Relaxed structures: RhNi3

In RhNi3, every Ni atom was replaced by Fe, Pd or Pt. Each began in the structure of RhNi3, and the atoms and the lattice relaxed within its symmetry.

RhNi3 (Pmmn), spin-polarized, relaxed in PBEsol:
{"group": "Pmmn", "origin": 2, "cell": {"a": 4.098, "b": 5.043, "c": 4.384}, "sites": [["Ni", "2a", 0.25, 0.25, 0.1754], ["Ni", "4e", 0.25, 0.5004, 0.662], ["Rh", "2b", 0.25, 0.75, 0.1619]]}

RhFe3 (Pmmn), spin-polarized, relaxed in r2SCAN (doubtful):
{"group": "Pmmn", "origin": 2, "cell": {"a": 4.411, "b": 4.976, "c": 4.689}, "sites": [["Fe", "2a", 0.25, 0.25, 0.1417], ["Fe", "4e", 0.25, 0.0024, 0.6446], ["Rh", "2b", 0.25, 0.75, 0.1494]]}

RhFe3 (Pmmn), spin-polarized, relaxed in HSEsol (doubtful):
{"group": "Pmmn", "origin": 2, "cell": {"a": 4.354, "b": 4.939, "c": 4.78}, "sites": [["Fe", "2a", 0.25, 0.25, 0.1417], ["Fe", "4e", 0.25, 0.0024, 0.6436], ["Rh", "2b", 0.25, 0.75, 0.1485]]}

RhPd3 (Pmmn), spin-polarized, relaxed in r2SCAN (doubtful):
{"group": "Pmmn", "origin": 2, "cell": {"a": 4.508, "b": 5.506, "c": 4.782}, "sites": [["Pd", "2a", 0.25, 0.25, 0.1617], ["Pd", "4e", 0.25, 0.5003, 0.6665], ["Rh", "2b", 0.25, 0.75, 0.1665]]}

RhPd3 (Pmmn), spin-polarized, relaxed in HSEsol (doubtful):
{"group": "Pmmn", "origin": 2, "cell": {"a": 4.463, "b": 5.423, "c": 4.743}, "sites": [["Pd", "2a", 0.25, 0.25, 0.1602], ["Pd", "4e", 0.25, 0.5, 0.6659], ["Rh", "2b", 0.25, 0.75, 0.1644]]}

RhPt3 (Pmmn), relaxed in PBEsol:
{"group": "Pmmn", "origin": 2, "cell": {"a": 4.606, "b": 5.437, "c": 4.707}, "sites": [["Pt", "2a", 0.25, 0.25, 0.1646], ["Pt", "4e", 0.25, 0.5008, 0.6679], ["Rh", "2b", 0.25, 0.75, 0.1671]]}

RhPt3 (Pmmn), relaxed in HSEsol:
{"group": "Pmmn", "origin": 2, "cell": {"a": 4.683, "b": 5.346, "c": 4.64}, "sites": [["Pt", "2a", 0.25, 0.25, 0.1665], ["Pt", "4e", 0.25, 0.5022, 0.6658], ["Rh", "2b", 0.25, 0.75, 0.1598]]}

RhPd3 (Pmmn), held on the lattice of RhNi3, relaxed in PBEsol:
{"group": "Pmmn", "origin": 2, "cell": {"a": 4.098, "b": 5.043, "c": 4.384}, "sites": [["Pd", "2a", 0.25, 0.25, 0.1641], ["Pd", "4e", 0.25, 0.5003, 0.6666], ["Rh", "2b", 0.25, 0.75, 0.1658]]}

RhPd3 (Pmmn), held on the lattice of RhNi3, relaxed in r2SCAN:
{"group": "Pmmn", "origin": 2, "cell": {"a": 4.106, "b": 5.08, "c": 4.409}, "sites": [["Pd", "2a", 0.25, 0.25, 0.1646], ["Pd", "4e", 0.25, 0.5002, 0.6671], ["Rh", "2b", 0.25, 0.75, 0.1659]]}

RhPd3 (Pmmn), held on the lattice of RhNi3, relaxed in HSEsol:
{"group": "Pmmn", "origin": 2, "cell": {"a": 4.182, "b": 5.116, "c": 4.354}, "sites": [["Pd", "2a", 0.25, 0.25, 0.175], ["Pd", "4e", 0.25, 0.5012, 0.6741], ["Rh", "2b", 0.25, 0.75, 0.1704]]}
